Relaxed structures: Fe2ZnGa

In Fe2ZnGa, every Fe atom was replaced by Cr, Mn, Co or Ru. Each began in the structure of Fe2ZnGa, and the atoms and the lattice relaxed within its symmetry.

Ru2ZnGa (I4/mmm), held on the lattice of Fe2ZnGa, relaxed in PBEsol:
{"group": "I4/mmm", "cell": {"a": 3.54, "c": 15.713}, "sites": [["Ga", "4e", 0, 0, 0.3777], ["Ru", "4c", 0, 0.5, 0], ["Ru", "4e", 0, 0, 0.1269], ["Zn", "4d", 0, 0.5, 0.25]]}
